Computed properties of Co2NiSi3P6 (C2)

Co2NiSi3P6 was derived from NiSiP2 (P-4m2) by replacing 66.7% of the Ni by Co in an ordered pattern.

How was it computed?
We optimised the atoms and lattice with plane-wave r2SCAN in our DFT code, keeping the symmetry. For comparison we relaxed it with PBEsol (our DFT code) and the machine-learned potential MACE-MPA-0.

Computing times, on virtual CPUs of a shared AMD EPYC server
Method | k-points | One run
r2SCAN (our DFT code) | 6×6×5 | 1.8 min on 1 CPU
PBEsol (our DFT code) | 6×6×5 | 69 s on 1 CPU
LAK (VASP) | 6×6×5 | not given
HSE06 (our DFT code) | 6×6×5 | 74 s on 6 CPUs
MACE-MPA-0 | n/a | under 1 s on 1 CPU
PBEsol+DMFT (w2dynamics) | 8×8×6 | not given
One run is the wall time to compute the 12-atom cell from scratch, at fixed geometry with those k-points, plus any analysis of its bands, orbitals and charges, which differs between methods. DMFT's k-points and times are for primitive cells, which can have fewer atoms, and one run covers its bands and all the iterations of its loop.

The properties listed below are for a state with no moment on Co or Ni. The formation energy's elemental references include orthorhombic P. The density of states is a broadened average over interpolated bands, and can be 20% or more from the value at the Fermi level itself.

Where are the atoms?
data_Co2NiSi3P6
_symmetry_space_group_name_H-M 'C2'
_symmetry_Int_Tables_number 5
_cell_length_a 11.802
_cell_length_b 4.969
_cell_length_c 7.305
_cell_angle_alpha 90
_cell_angle_beta 112.04
_cell_angle_gamma 90
loop_
_atom_site_label
_atom_site_fract_x
_atom_site_fract_y
_atom_site_fract_z
Si1 0.333 0.6652 0.166
Si2 0 0.6695 0.5
P1 0.0056 0.92 0.2471
P2 0.1629 0.4125 0.0908
P3 0.1718 0.4178 0.5786
Co1 0.1676 0.1666 0.3367
Ni1 0 0.6662 0

What does the calculation predict?
Property | r2SCAN | PBEsol | MACE-MPA-0
Formation energy (eV/atom) | −0.249 | −0.274 | −0.254
Volume per atom (Å³) | 16.55 | 16.34 | 16.47
Bulk modulus (GPa) | n/a | 120 | 92
Density of states within 0.4 eV of E_F (states/eV per atom) | 0.46 | 0.47 | n/a

It has no band gap in r2SCAN, and the states at the Fermi level are mainly Co d and P p. Dynamical mean-field theory (PBEsol+DMFT in w2dynamics; U = 7.3 eV and J = 0.88 eV on Co d; U = 8.5 eV and J = 0.93 eV on Ni d; a static U of 2 eV on P p) describes the paramagnet at 600 K. Such results depend on U and J, and some true Mott insulators stay metals. The paramagnet is a Fermi liquid. It has a mass enhancement of 1.4 and no large unscreened d moment.

What is known of its stability?
At 0 K, r2SCAN finds no imaginary vibration at the zone centre, though MACE-MPA-0 finds a vibration that is very soft or unstable.